Trigonal Sn2PtSe6 from first principles

Sn2PtSe6 was modelled from PtSe2 (P-3m1) by replacing 66.7% of the Pt by Sn in an ordered pattern.

How was it computed?
The geometry is from PBE+D3(BJ) (420 eV cutoff) under symmetry constraints.

Computing times, on virtual CPUs of a shared Intel Xeon (Granite Rapids) server
Method | k-points | One run
PBE+D3(BJ) | 6×6×6 | 2.6 min on 1 CPU
One run is the wall time to compute the 9-atom cell from scratch, at fixed geometry with those k-points, plus any analysis of its bands, orbitals and charges, which differs between methods.

Spin-orbit coupling is left out of the properties listed below, though the crystal holds Pt.

Where are the atoms?
Trigonal, R-3 (No. 148, hexagonal axes), with a = 6.602 Å, c = 16.969 Å
Se 18f (0.0284, 0.3541, 0.0789)
Sn 6c (0, 0, 0.1701)
Pt 3b (0, 0, 1/2)

Sn has 6 Se at 2.73 Å; Pt has 6 Se at 2.53 Å.

What does the calculation predict?
Property | PBE+D3(BJ)
Band gap (eV) | 0.22
Formation energy (eV/atom) | −0.399
Volume per atom (Å³) | 23.73